Relaxed structures from a DFT study of H on Se's site in InSe (R3m)

They can include metastable forms and reference structures, such as a clean host or a free molecule. Learned potentials proposed many of the starting structures, and made any amorphous part.

A periodic cell (HIn64Se63, charge -1), relaxed in r2SCAN+rVV10:
128
Lattice="-16.0767 0 0 -8.0384 -13.9229 0 -8.0384 -4.641 16.8348" pbc="T T T"
In -16.067 -13.911 2.732
In -14.061 -10.44 2.746
In -20.081 -6.957 2.739
In -16.069 -6.957 2.748
In -12.05 -6.955 2.745
In -6.018 -3.477 2.735
In -24.104 -13.916 2.764
In -20.094 -13.922 2.756
In -12.047 -13.92 2.753
In -22.103 -10.44 2.758
In -18.083 -10.44 2.759
In -10.037 -10.437 2.755
In -8.033 -6.954 2.762
In -18.077 -3.476 2.754
In -14.06 -3.475 2.757
In -10.041 -3.483 2.756
Se -20.091 -11.602 4.028
Se -16.069 -11.6 4.022
Se -12.052 -11.598 4.02
Se -8.033 -11.596 4.034
Se -18.078 -8.116 4.022
Se -14.059 -8.12 4.017
Se -10.047 -8.116 4.026
Se -6.013 -8.114 4.019
Se -16.07 -4.641 4.024
Se -12.052 -4.641 4.028
Se -8.023 -4.63 4.025
Se -4.014 -4.64 4.016
Se -14.059 -1.159 4.034
Se -10.033 -1.154 4.011
Se -6.028 -1.159 4.007
Se -2.001 -1.157 4.027
Se -12.056 -13.955 7.097
Se -24.087 -13.882 7.142
Se -20.09 -13.909 7.136
Se -16.065 -13.94 7.102
Se -22.084 -10.459 7.141
Se -10.049 -10.46 7.115
Se -18.062 -10.419 7.114
Se -14.046 -10.433 7.131
Se -20.093 -6.952 7.126
Se -8.048 -6.984 7.124
Se -16.063 -6.933 7.14
Se -10.066 -3.485 7.124
Se -6.043 -3.497 7.137
Se -12.08 -6.961 7.166
Se -18.082 -3.446 7.151
Se -14.099 -3.443 7.152
In -20.108 -16.231 8.409
In -18.065 -12.754 8.363
In -14.041 -12.779 8.361
In -24.115 -9.316 8.391
In -20.086 -9.278 8.389
In -16.054 -9.261 8.391
In -12.022 -9.296 8.419
In -18.086 -5.766 8.393
In -10.047 -5.806 8.399
In -6.042 -5.821 8.397
In -14.071 -5.746 8.432
In -8.056 -2.328 8.393
In -4.032 -2.322 8.419
In -24.122 -16.181 8.522
In -26.139 -12.774 8.469
In -22.097 -12.766 8.479
In -14.036 -12.777 11.14
In -18 -12.739 11.136
In -28.226 -16.299 11.216
In -16.135 -16.255 11.177
In -20.15 -16.204 11.196
In -24.114 -9.395 11.175
In -11.971 -9.377 11.209
In -20.067 -9.286 11.169
In -16.028 -9.241 11.172
In -22.146 -5.874 11.18
In -18.089 -5.758 11.174
In -10.064 -5.83 11.179
In -14.118 -5.643 11.221
In -24.437 -15.722 11.313
In -25.991 -13.243 11.262
In -21.981 -12.809 11.278
H -23.166 -13.784 12.184
Se -22.287 -17.17 12.4
Se -16.038 -13.927 12.429
Se -26.049 -10.711 12.391
Se -14.047 -10.463 12.435
Se -18.033 -10.424 12.427
Se -8.079 -7.053 12.438
Se -20.093 -6.968 12.437
Se -12.097 -6.973 12.41
Se -6.129 -3.557 12.448
Se -10.106 -3.509 12.441
Se -12.16 -13.991 12.495
Se -19.905 -13.91 12.479
Se -22.052 -10.438 12.461
Se -16.08 -6.925 12.45
Se -18.168 -3.493 12.486
Se -28.136 -16.246 15.543
Se -24.118 -16.222 15.519
Se -20.092 -16.242 15.528
Se -16.077 -16.241 15.54
Se -26.108 -12.779 15.522
Se -22.103 -12.767 15.516
Se -18.067 -12.755 15.542
Se -14.063 -12.762 15.538
Se -24.108 -9.288 15.53
Se -20.084 -9.279 15.536
Se -16.069 -9.28 15.529
Se -12.039 -9.279 15.517
Se -22.104 -5.808 15.54
Se -18.086 -5.801 15.534
Se -14.052 -5.789 15.516
Se -10.038 -5.801 15.538
In -26.125 -15.086 16.813
In -22.1 -15.081 16.797
In -18.087 -15.079 16.806
In -14.065 -15.082 16.811
In -24.105 -11.607 16.799
In -20.091 -11.603 16.795
In -16.062 -11.593 16.815
In -12.042 -11.6 16.786
In -26.112 -8.123 16.804
In -22.101 -8.129 16.807
In -18.074 -8.12 16.808
In -14.053 -8.115 16.783
In -20.095 -4.642 16.809
In -16.067 -4.632 16.779
In -12.047 -4.636 16.804
In -8.031 -4.639 16.814

A periodic cell (HIn64Se63, atomic moments summing to 0.5 μB), relaxed in r2SCAN+rVV10:
128
Lattice="-16.0767 0 0 -8.0384 -13.9229 0 -8.0384 -4.641 16.8348" pbc="T T T"
In -16.071 -13.912 2.749
In -24.11 -13.916 2.766
In -20.092 -13.919 2.763
In -12.053 -13.919 2.764
In -22.098 -10.438 2.763
In -18.08 -10.438 2.772
In -14.061 -10.44 2.776
In -10.043 -10.435 2.765
In -20.082 -6.957 2.758
In -16.071 -6.955 2.773
In -12.055 -6.954 2.759
In -8.033 -6.955 2.767
In -18.079 -3.48 2.764
In -14.063 -3.477 2.764
In -10.044 -3.478 2.755
In -6.021 -3.478 2.758
Se -20.092 -11.601 4.038
Se -16.072 -11.603 4.04
Se -12.049 -11.601 4.039
Se -8.032 -11.594 4.034
Se -18.08 -8.117 4.041
Se -14.059 -8.116 4.04
Se -10.047 -8.113 4.034
Se -6.017 -8.115 4.029
Se -16.07 -4.635 4.042
Se -12.052 -4.635 4.034
Se -8.034 -4.632 4.031
Se -4.013 -4.639 4.033
Se -14.062 -1.157 4.035
Se -10.038 -1.156 4.022
Se -6.03 -1.157 4.025
Se -2.006 -1.159 4.032
Se -24.14 -13.875 7.046
Se -20.073 -13.953 7.101
Se -16.083 -13.935 7.12
Se -12.086 -13.929 7.099
Se -22.096 -10.427 7.106
Se -18.086 -10.436 7.129
Se -14.074 -10.427 7.13
Se -10.067 -10.43 7.108
Se -20.077 -6.958 7.148
Se -8.032 -6.974 7.116
Se -16.075 -6.937 7.143
Se -12.07 -6.948 7.148
Se -10.04 -3.494 7.133
Se -6.024 -3.491 7.127
Se -18.078 -3.453 7.157
Se -14.076 -3.447 7.168
In -22.107 -12.773 8.325
In -12.072 -16.23 8.408
In -24.122 -16.148 8.395
In -18.089 -12.765 8.382
In -14.078 -12.758 8.38
In -10.077 -12.755 8.363
In -20.096 -9.284 8.41
In -16.081 -9.265 8.4
In -12.061 -9.275 8.406
In -8.043 -9.295 8.382
In -18.08 -5.775 8.422
In -14.072 -5.775 8.425
In -10.034 -5.815 8.399
In -6.029 -5.811 8.398
In -12.034 -2.325 8.422
In -8.031 -2.33 8.399
In -22.108 -13.08 11.142
In -20.03 -16.285 11.213
In -16.048 -16.268 11.188
In -28.125 -16.247 11.196
In -23.995 -15.862 11.191
In -26.229 -12.87 11.155
In -18.069 -12.767 11.166
In -14.107 -12.755 11.164
In -24.096 -9.381 11.165
In -20.121 -9.344 11.199
In -16.081 -9.252 11.186
In -12.044 -9.314 11.195
In -10.01 -5.857 11.185
In -22.097 -5.842 11.183
In -18.053 -5.727 11.21
In -14.072 -5.748 11.213
H -24.921 -14.066 11.798
Se -26.002 -17.259 12.395
Se -22.13 -10.663 12.372
Se -26.106 -10.548 12.434
Se -18.076 -10.453 12.45
Se -14.081 -10.441 12.449
Se -24.088 -7.055 12.445
Se -20.07 -6.979 12.438
Se -12.051 -6.972 12.447
Se -22.111 -17.323 12.464
Se -20.012 -13.969 12.484
Se -16.079 -13.943 12.451
Se -12.153 -13.936 12.478
Se -16.07 -6.938 12.473
Se -9.992 -3.543 12.468
Se -6.006 -3.523 12.457
Se -28.127 -16.241 15.541
Se -24.107 -16.218 15.536
Se -20.088 -16.242 15.549
Se -16.07 -16.24 15.545
Se -26.106 -12.772 15.536
Se -22.111 -12.774 15.539
Se -18.079 -12.759 15.545
Se -14.064 -12.758 15.546
Se -24.108 -9.29 15.54
Se -20.099 -9.282 15.532
Se -16.072 -9.279 15.538
Se -12.048 -9.281 15.535
Se -22.103 -5.802 15.542
Se -18.087 -5.792 15.534
Se -14.057 -5.795 15.535
Se -10.039 -5.804 15.546
In -26.122 -15.083 16.821
In -22.096 -15.084 16.826
In -18.08 -15.079 16.815
In -14.058 -15.081 16.813
In -28.12 -11.602 16.802
In -24.108 -11.603 16.821
In -20.095 -11.601 16.803
In -16.072 -11.595 16.817
In -26.114 -8.125 16.812
In -22.103 -8.121 16.812
In -18.086 -8.117 16.801
In -14.06 -8.118 16.805
In -20.096 -4.637 16.812
In -16.071 -4.63 16.793
In -12.049 -4.64 16.814
In -8.032 -4.638 16.815

A periodic cell (HIn64Se63, charge -1), relaxed in r2SCAN+rVV10:
128
Lattice="-16.0767 0 0 -8.0384 -13.9229 0 -8.0384 -4.641 16.8348" pbc="T T T"
In -16.064 -13.91 2.742
In -24.105 -13.911 2.776
In -20.092 -13.916 2.765
In -12.046 -13.914 2.764
In -22.1 -10.431 2.767
In -18.078 -10.435 2.768
In -14.057 -10.435 2.763
In -10.041 -10.431 2.766
In -20.082 -6.948 2.751
In -16.064 -6.948 2.765
In -12.049 -6.95 2.758
In -8.026 -6.947 2.772
In -18.076 -3.47 2.765
In -14.059 -3.469 2.769
In -10.037 -3.475 2.762
In -6.018 -3.47 2.75
Se -20.089 -11.595 4.036
Se -16.066 -11.6 4.032
Se -12.051 -11.595 4.037
Se -8.032 -11.587 4.041
Se -18.078 -8.11 4.031
Se -14.056 -8.114 4.034
Se -10.042 -8.109 4.034
Se -6.01 -8.108 4.033
Se -16.069 -4.632 4.04
Se -12.047 -4.633 4.036
Se -8.023 -4.626 4.036
Se -4.014 -4.632 4.029
Se -14.058 -1.153 4.045
Se -6.024 -1.152 4.023
Se -2.002 -1.153 4.041
Se -10.032 -1.149 4.021
Se -24.117 -13.861 7.136
Se -20.083 -13.919 7.104
Se -16.067 -13.931 7.106
Se -12.059 -13.949 7.096
Se -22.09 -10.44 7.115
Se -18.076 -10.419 7.125
Se -14.059 -10.428 7.132
Se -10.059 -10.439 7.107
Se -8.046 -6.978 7.125
Se -20.085 -6.942 7.144
Se -16.076 -6.922 7.147
Se -10.07 -3.481 7.136
Se -6.037 -3.489 7.148
Se -12.089 -6.944 7.171
Se -18.064 -3.416 7.193
Se -14.108 -3.422 7.175
In -20.108 -16.22 8.42
In -12.073 -16.227 8.436
In -22.091 -12.758 8.41
In -18.076 -12.759 8.36
In -14.041 -12.773 8.364
In -20.1 -9.273 8.396
In -16.064 -9.253 8.394
In -12.035 -9.285 8.415
In -8.044 -9.31 8.383
In -10.047 -5.804 8.402
In -6.043 -5.813 8.403
In -18.084 -5.747 8.416
In -14.082 -5.736 8.438
In -8.054 -2.32 8.397
In -10.087 -12.743 8.483
In -24.108 -16.134 8.555
In -14.052 -12.764 11.147
In -17.992 -12.742 11.139
In -28.211 -16.283 11.237
In -16.118 -16.261 11.187
In -20.148 -16.223 11.214
In -21.927 -12.862 11.199
In -24.129 -9.404 11.171
In -11.991 -9.352 11.208
In -20.099 -9.308 11.183
In -16.045 -9.231 11.179
In -22.144 -5.861 11.19
In -10.06 -5.829 11.188
In -18.093 -5.748 11.203
In -14.114 -5.653 11.231
In -24.393 -15.636 11.34
In -26.02 -13.209 11.288
H -23.045 -14.005 11.991
Se -22.279 -17.196 12.411
Se -16.041 -13.936 12.439
Se -26.079 -10.678 12.399
Se -22.092 -10.521 12.445
Se -18.049 -10.426 12.429
Se -14.059 -10.448 12.439
Se -8.073 -7.062 12.437
Se -20.106 -6.983 12.446
Se -12.091 -6.963 12.429
Se -12.186 -13.974 12.512
Se -19.887 -13.921 12.489
Se -16.082 -6.923 12.469
Se -6.113 -3.551 12.47
Se -18.139 -3.464 12.491
Se -10.089 -3.509 12.452
Se -28.136 -16.242 15.545
Se -24.116 -16.21 15.519
Se -20.087 -16.237 15.536
Se -16.071 -16.237 15.543
Se -26.101 -12.773 15.528
Se -22.102 -12.768 15.528
Se -18.071 -12.752 15.545
Se -14.062 -12.752 15.545
Se -24.105 -9.283 15.536
Se -20.089 -9.276 15.535
Se -16.067 -9.276 15.535
Se -12.04 -9.277 15.525
Se -22.104 -5.8 15.543
Se -18.083 -5.797 15.538
Se -14.053 -5.785 15.522
Se -10.035 -5.797 15.54
In -16.069 -18.556 16.818
In -24.104 -18.543 16.783
In -26.125 -15.08 16.816
In -22.097 -15.081 16.808
In -18.081 -15.075 16.812
In -14.061 -15.074 16.814
In -28.113 -11.597 16.793
In -24.102 -11.599 16.81
In -20.09 -11.596 16.802
In -16.065 -11.589 16.82
In -26.111 -8.117 16.809
In -22.098 -8.119 16.813
In -18.076 -8.117 16.809
In -14.052 -8.108 16.793
In -20.092 -4.637 16.812
In -12.045 -4.633 16.808

A periodic cell (HIn24Se23, charge -1), relaxed in r2SCAN+rVV10:
48
Lattice="-8.0384 2.3205 -8.4174 -2.0096 -8.1217 -8.4174 -10.048 1.1602 8.4174" pbc="T T T"
In -10.115 -5.837 -14.073
Se -9.998 -3.491 -12.858
Se -10.06 -5.753 -9.716
Se -6.058 -5.808 -9.719
Se -8.041 -2.356 -9.7
Se -12.08 -2.317 -9.725
In -16.077 -4.645 -8.495
In -10.064 -1.188 -8.454
In -8.06 -4.667 -8.371
In -12.11 -4.634 -8.376
In -3.938 -4.652 -5.753
In -16.117 -4.638 -5.712
In -10.071 -1.265 -5.672
In -6.051 -1.174 -5.713
In -11.965 -5.078 -5.571
In -7.922 -4.757 -5.571
In -14.044 -1.142 -5.631
H -9.032 -5.751 -4.712
Se -12.033 -2.531 -4.46
Se -14.255 1.308 -4.506
Se -14.221 -5.861 -4.381
Se -5.823 -5.845 -4.397
Se -8.019 -2.368 -4.418
Se -4.081 -2.374 -4.42
Se -16.067 -2.328 -4.414
Se -10.108 1.072 -4.41
Se -6.068 1.139 -4.431
Se -14.067 -1.148 -1.366
Se -12.03 -4.671 -1.344
Se -8.022 -4.637 -1.333
Se -2.031 -1.181 -1.306
Se -10.039 -1.128 -1.291
Se -6.084 -1.136 -1.257
Se -16.108 2.349 -1.341
Se -12.08 2.304 -1.348
In -14.059 -3.479 -0.118
In -10.032 -3.467 -0.07
In -16.078 0.01 -0.085
In -6.024 -3.467 -0.013
In -12.075 0.005 -0.043
In -4.036 -0.011 -0.028
In -0.032 -0.012 -0.026
In -8.067 0.078 0.09
In -10.007 -3.457 2.712
In -12.126 -0.043 2.755
In -4.07 -0.024 2.756
In -8.334 0.555 2.891
Se -10.104 -1.178 4.016

A periodic cell (HIn64Se63, charge -1), relaxed in r2SCAN+rVV10:
128
Lattice="-16.0767 0 0 -8.0384 -13.9229 0 -8.0384 -4.641 16.8348" pbc="T T T"
In -16.065 -13.912 2.737
In -20.082 -6.952 2.743
In -6.018 -3.473 2.743
In -24.105 -13.914 2.771
In -20.094 -13.919 2.76
In -12.046 -13.917 2.759
In -22.102 -10.436 2.762
In -18.08 -10.438 2.763
In -14.057 -10.438 2.753
In -10.04 -10.435 2.76
In -16.065 -6.952 2.755
In -12.05 -6.953 2.752
In -8.026 -6.951 2.767
In -18.077 -3.474 2.76
In -14.059 -3.472 2.763
In -10.037 -3.477 2.759
Se -20.09 -11.598 4.032
Se -16.065 -11.601 4.025
Se -12.052 -11.598 4.031
Se -8.034 -11.591 4.037
Se -18.078 -8.112 4.023
Se -14.058 -8.118 4.025
Se -10.043 -8.112 4.028
Se -6.01 -8.113 4.028
Se -16.07 -4.637 4.033
Se -12.048 -4.637 4.03
Se -8.023 -4.629 4.031
Se -4.016 -4.636 4.022
Se -14.059 -1.157 4.04
Se -10.033 -1.151 4.017
Se -6.025 -1.155 4.017
Se -2.003 -1.156 4.035
Se -12.058 -13.954 7.087
Se -24.105 -13.872 7.144
Se -20.098 -13.911 7.124
Se -16.069 -13.931 7.105
Se -22.091 -10.46 7.135
Se -18.074 -10.421 7.122
Se -14.055 -10.432 7.129
Se -10.055 -10.445 7.108
Se -20.089 -6.95 7.137
Se -8.049 -6.985 7.122
Se -16.073 -6.926 7.143
Se -10.073 -3.483 7.131
Se -6.042 -3.494 7.142
Se -12.088 -6.952 7.17
Se -18.07 -3.425 7.171
Se -14.103 -3.43 7.16
In -20.112 -16.223 8.414
In -12.073 -16.235 8.422
In -18.077 -12.759 8.362
In -14.038 -12.777 8.359
In -24.119 -9.314 8.388
In -20.098 -9.279 8.394
In -16.061 -9.257 8.39
In -12.031 -9.291 8.415
In -18.086 -5.752 8.402
In -10.048 -5.806 8.399
In -6.045 -5.819 8.398
In -14.081 -5.737 8.433
In -8.057 -2.322 8.392
In -24.11 -16.158 8.544
In -22.102 -12.768 8.46
In -10.081 -12.755 8.471
In -14.048 -12.768 11.142
In -17.991 -12.739 11.14
In -28.217 -16.291 11.223
In -16.123 -16.261 11.182
In -20.15 -16.214 11.208
In -24.124 -9.399 11.177
In -11.984 -9.36 11.209
In -20.085 -9.296 11.181
In -16.039 -9.235 11.176
In -22.145 -5.863 11.185
In -18.092 -5.753 11.188
In -10.061 -5.826 11.185
In -14.115 -5.648 11.226
In -24.413 -15.665 11.332
In -26.014 -13.223 11.269
In -21.962 -12.851 11.257
H -23.098 -13.914 12.105
Se -22.286 -17.184 12.406
Se -16.038 -13.937 12.435
Se -26.069 -10.693 12.394
Se -14.055 -10.453 12.436
Se -18.042 -10.424 12.431
Se -8.076 -7.056 12.438
Se -20.102 -6.973 12.443
Se -12.091 -6.965 12.422
Se -10.096 -3.505 12.448
Se -12.178 -13.982 12.503
Se -19.886 -13.919 12.488
Se -22.076 -10.484 12.456
Se -16.082 -6.922 12.461
Se -6.117 -3.552 12.462
Se -18.15 -3.477 12.484
Se -28.138 -16.246 15.539
Se -24.12 -16.215 15.512
Se -20.087 -16.24 15.529
Se -16.072 -16.242 15.536
Se -26.105 -12.778 15.521
Se -22.099 -12.768 15.52
Se -18.07 -12.755 15.539
Se -14.064 -12.758 15.539
Se -24.106 -9.285 15.53
Se -20.087 -9.277 15.53
Se -16.068 -9.279 15.529
Se -12.04 -9.28 15.518
Se -22.104 -5.803 15.536
Se -18.084 -5.801 15.533
Se -14.054 -5.787 15.516
Se -10.036 -5.8 15.535
In -24.105 -18.547 16.778
In -26.127 -15.085 16.81
In -22.099 -15.083 16.798
In -18.08 -15.078 16.805
In -14.063 -15.079 16.809
In -28.116 -11.601 16.786
In -24.103 -11.604 16.799
In -20.087 -11.598 16.795
In -16.065 -11.592 16.815
In -26.112 -8.12 16.804
In -22.098 -8.122 16.807
In -18.075 -8.12 16.805
In -14.052 -8.112 16.786
In -20.094 -4.641 16.807
In -12.046 -4.635 16.803
In -8.031 -4.637 16.813

A periodic cell (HIn24Se23, charge -1), relaxed in r2SCAN+rVV10:
48
Lattice="-8.0384 2.3205 -8.4174 -2.0096 -8.1217 -8.4174 -10.048 1.1602 8.4174" pbc="T T T"
In -10.127 -5.844 -14.045
Se -10.036 -3.504 -12.824
Se -10.037 -5.761 -9.699
Se -6.022 -5.807 -9.744
Se -12.072 -2.334 -9.684
Se -8.036 -2.309 -9.727
In -16.064 -4.634 -8.446
In -8.007 -4.628 -8.423
In -10.055 -1.181 -8.437
In -14.053 -1.149 -8.402
In -12.057 -4.646 -8.319
In -3.979 -4.658 -5.711
In -16.11 -4.632 -5.663
In -10.082 -1.251 -5.653
In -6.046 -1.143 -5.702
In -7.918 -4.644 -5.637
In -14.045 -1.155 -5.601
In -11.925 -5.118 -5.51
H -9.179 -5.545 -4.8
Se -14.262 1.308 -4.477
Se -5.907 -5.82 -4.384
Se -12.024 -2.544 -4.433
Se -4.104 -2.372 -4.39
Se -16.072 -2.319 -4.375
Se -8.009 -2.305 -4.399
Se -10.142 1.089 -4.394
Se -6.071 1.154 -4.398
Se -14.219 -5.867 -4.341
Se -12.027 -4.665 -1.305
Se -8.023 -4.63 -1.294
Se -2.029 -1.172 -1.279
Se -14.057 -1.144 -1.33
Se -10.044 -1.133 -1.265
Se -12.055 2.315 -1.28
Se -16.091 2.37 -1.311
Se -6.074 -1.145 -1.24
In -14.061 -3.478 -0.081
In -16.076 0.022 -0.075
In -10.032 -3.463 -0.029
In -12.068 0.004 0.002
In -4.038 0.008 -0.02
In -0.026 -0.009 0.001
In -8.058 0.068 0.098
In -10.035 -3.481 2.753
In -12.143 -0.047 2.797
In -4.1 -0.001 2.764
In -8.373 0.465 2.902
Se -10.144 -1.214 4.06

A periodic cell (HIn64Se63, charge -1), relaxed in r2SCAN+rVV10:
128
Lattice="-16.0767 0 0 -8.0384 -13.9229 0 -8.0384 -4.641 16.8348" pbc="T T T"
In -16.067 -13.913 2.744
In -20.088 -6.951 2.749
In -6.024 -3.472 2.748
In -24.11 -13.916 2.776
In -20.098 -13.921 2.766
In -12.052 -13.917 2.764
In -22.108 -10.436 2.767
In -18.084 -10.437 2.771
In -14.063 -10.436 2.761
In -10.047 -10.435 2.766
In -16.072 -6.954 2.763
In -12.057 -6.956 2.759
In -8.035 -6.95 2.77
In -18.082 -3.473 2.765
In -14.065 -3.476 2.769
In -10.042 -3.478 2.765
Se -20.095 -11.599 4.035
Se -16.071 -11.602 4.032
Se -12.059 -11.598 4.037
Se -8.04 -11.592 4.041
Se -18.085 -8.112 4.031
Se -14.065 -8.118 4.035
Se -10.049 -8.113 4.036
Se -6.018 -8.111 4.029
Se -16.077 -4.639 4.039
Se -12.053 -4.64 4.036
Se -8.028 -4.63 4.036
Se -4.021 -4.635 4.025
Se -14.063 -1.16 4.044
Se -10.036 -1.152 4.022
Se -6.029 -1.156 4.025
Se -2.009 -1.156 4.04
Se -12.053 -13.956 7.118
Se -24.095 -13.886 7.144
Se -20.091 -13.916 7.1
Se -16.069 -13.933 7.113
Se -10.056 -10.464 7.129
Se -22.096 -10.439 7.104
Se -18.076 -10.427 7.12
Se -14.058 -10.443 7.141
Se -8.062 -6.984 7.125
Se -20.097 -6.944 7.127
Se -16.079 -6.937 7.146
Se -10.083 -3.486 7.13
Se -12.095 -6.966 7.179
Se -6.053 -3.495 7.153
Se -18.093 -3.435 7.159
Se -14.11 -3.444 7.151
In -20.125 -16.221 8.402
In -12.079 -16.245 8.437
In -18.084 -12.765 8.364
In -14.043 -12.784 8.379
In -22.082 -12.747 8.429
In -24.118 -9.315 8.39
In -20.104 -9.274 8.378
In -16.067 -9.266 8.395
In -12.033 -9.303 8.428
In -18.094 -5.756 8.397
In -10.06 -5.806 8.402
In -6.053 -5.824 8.398
In -14.088 -5.744 8.434
In -8.071 -2.324 8.396
In -24.125 -16.18 8.531
In -26.132 -12.774 8.493
In -18.03 -12.746 11.144
In -28.248 -16.305 11.239
In -16.155 -16.264 11.186
In -20.186 -16.202 11.195
In -21.997 -12.782 11.225
In -14.066 -12.778 11.163
In -24.133 -9.399 11.18
In -11.985 -9.38 11.222
In -20.088 -9.278 11.163
In -16.041 -9.244 11.18
In -22.166 -5.866 11.187
In -18.108 -5.771 11.182
In -10.085 -5.826 11.187
In -14.131 -5.654 11.229
In -24.47 -15.743 11.323
In -26.003 -13.268 11.291
H -23.23 -13.707 12.053
Se -22.315 -17.181 12.405
Se -16.073 -13.941 12.441
Se -26.064 -10.719 12.398
Se -18.056 -10.423 12.422
Se -8.099 -7.054 12.439
Se -20.119 -6.971 12.444
Se -12.106 -6.976 12.426
Se -10.138 -3.5 12.444
Se -12.194 -13.995 12.516
Se -19.955 -13.905 12.475
Se -14.062 -10.461 12.451
Se -22.065 -10.435 12.458
Se -16.096 -6.93 12.462
Se -6.154 -3.558 12.47
Se -18.193 -3.516 12.503
Se -28.147 -16.249 15.548
Se -24.128 -16.214 15.519
Se -20.096 -16.239 15.536
Se -16.081 -16.243 15.543
Se -26.113 -12.781 15.529
Se -22.111 -12.768 15.527
Se -18.081 -12.757 15.541
Se -14.074 -12.758 15.546
Se -24.113 -9.285 15.536
Se -20.093 -9.279 15.536
Se -16.075 -9.28 15.533
Se -12.047 -9.281 15.524
Se -22.111 -5.805 15.542
Se -18.089 -5.804 15.543
Se -14.062 -5.787 15.52
Se -10.044 -5.799 15.539
In -24.11 -18.546 16.784
In -26.136 -15.087 16.819
In -22.106 -15.082 16.805
In -18.088 -15.077 16.811
In -14.073 -15.08 16.815
In -24.113 -11.603 16.807
In -20.096 -11.6 16.801
In -16.077 -11.593 16.818
In -12.047 -11.601 16.792
In -22.104 -8.124 16.813
In -18.081 -8.123 16.812
In -14.059 -8.111 16.79
In -10.042 -8.119 16.808
In -20.1 -4.644 16.814
In -12.053 -4.635 16.807
In -8.038 -4.638 16.819

A periodic cell (HIn24Se23, atomic moments summing to 0.5 μB), relaxed in r2SCAN+rVV10:
48
Lattice="-8.0384 2.3205 -8.4174 -2.0096 -8.1217 -8.4174 -10.048 1.1602 8.4174" pbc="T T T"
In -10.053 -5.833 -14.016
Se -9.993 -3.48 -12.786
Se -10.01 -5.767 -9.774
Se -5.987 -5.819 -9.719
Se -12.038 -2.302 -9.706
Se -7.995 -2.326 -9.695
In -12.036 -4.65 -8.485
In -7.999 -4.659 -8.443
In -16.045 -4.647 -8.396
In -14.044 -1.169 -8.404
In -10.013 -1.175 -8.429
In -8.019 2.31 -8.388
In -12.04 -4.911 -5.666
In -3.967 -4.664 -5.66
In -7.959 -4.798 -5.647
In -16.094 -4.649 -5.609
In -10.031 -1.254 -5.646
In -14.04 -1.178 -5.609
In -6.034 -1.218 -5.631
In -18.021 -1.117 -5.596
In -12.036 2.271 -5.645
H -9.266 -5.941 -5.054
Se -5.925 -5.863 -4.358
Se -12.015 -2.496 -4.426
Se -8.035 -2.464 -4.387
Se -10.052 1.071 -4.362
Se -14.147 1.242 -4.442
Se -14.121 -5.835 -4.317
Se -4.026 -2.371 -4.343
Se -16.04 -2.329 -4.327
Se -6.036 1.103 -4.349
Se -11.99 -4.657 -1.256
Se -8.02 -4.655 -1.261
Se -14.03 -1.16 -1.285
Se -1.969 -1.174 -1.276
Se -16.051 2.341 -1.262
Se -12.064 2.287 -1.282
Se -10.024 -1.15 -1.245
Se -6.021 -1.162 -1.249
In -14.032 -3.49 -0.033
In -10.002 -3.47 0.032
In -16.041 0.003 -0.011
In -12.044 -0.01 0.033
In -3.98 -0.01 -0.015
In -8.017 0.075 -0.027
In -12.073 -0.027 2.829
In -8.099 0.327 2.774
Se -9.981 -1.082 4.069
